Monoclinic Li4TiSnO6 from first principles

Li4TiSnO6 was derived from Li2ZrO3 (Cmmm) by replacing Zr by Sn, then replacing 50% of the Sn by Ti in an ordered pattern.

How was it computed?
r2SCAN: meta-GGA DFT (our DFT code), gave the structure
HSE06: hybrid DFT (VASP), at the r2SCAN geometry
PBEsol: plane-wave DFT (our DFT code), relaxed for itself

Computing times, on virtual CPUs of a shared AMD EPYC server
Method | k-points | One run
r2SCAN (our DFT code) | 6×6×6 | 52 s on 1 CPU
PBEsol (our DFT code) | 6×6×6 | 29 s on 1 CPU
r2SCAN+D3(BJ)-ATM (our DFT code) | 6×6×6 | 36 s on 1 CPU
HSE06 (VASP) | 3×3×3 | not given
DD-r2SCANH+SOC (our DFT code) | 3×3×3 | 3 min on 2 CPUs
RPA@r2SCAN (VASP) | n/a | not given
One run is the wall time to compute the 12-atom cell from scratch, at fixed geometry with those k-points, plus any analysis of its bands, orbitals and charges, which differs between methods. One run of DD-r2SCANH+SOC (our DFT code) leaves out the run for its permittivity. The RPA's time for a cell covers about twenty starts of its program, on the primitive cell and several k-meshes, which count as one run.

What does the calculation predict?
Property | r2SCAN | HSE06 | PBEsol
Band gap (eV) | 2.99 | 4.22 | 2.47
Formation energy (eV/atom) | −2.427 | n/a | −2.287
Volume per atom (Å³) | 9.78 | n/a | 9.79
Mean static permittivity | 18.7 | n/a | 20.2
Harmonic-mean hole mass (m_e) | 1.40 | n/a | 1.36
Long-wavelength refractive index | 1.98 | n/a | 2.07

In r2SCAN the gap is nearly direct in this ordered cell; the valence edge is mainly O p; the conduction edge is mainly Ti d. The hybrid DD-r2SCANH+SOC in our DFT code disagrees on the band gap, giving 5.37 eV. TM in the program VASP has no result, as its relaxation didn't settle in 14 steps.

What is known of its stability?
At 0 K, r2SCAN finds no imaginary vibration at the zone centre, though PBEsol finds almost no stiffness against one strain. The RPA's numerical error is about 5 meV per atom in a crystal with a clear gap and 15 in one without, or at times three times that, so it doesn't resolve smaller differences. In RPA@r2SCAN (VASP), at the r2SCAN geometry, this crystal's formation energy from the elements is −2.431 eV/atom.

Where are the atoms?
data_Li4TiSnO6
_symmetry_space_group_name_H-M 'C2/m'
_symmetry_Int_Tables_number 12
_cell_length_a 8.096
_cell_length_b 6.124
_cell_length_c 5.15
_cell_angle_alpha 90
_cell_angle_beta 113.15
_cell_angle_gamma 90
loop_
_atom_site_label
_atom_site_fract_x
_atom_site_fract_y
_atom_site_fract_z
Li1 0.3279 0.2478 0.3113
O1 0.256 0 0.0001
O2 0.0698 0.2588 0.2791
Ti1 0 0.5 0
Sn1 0 0 0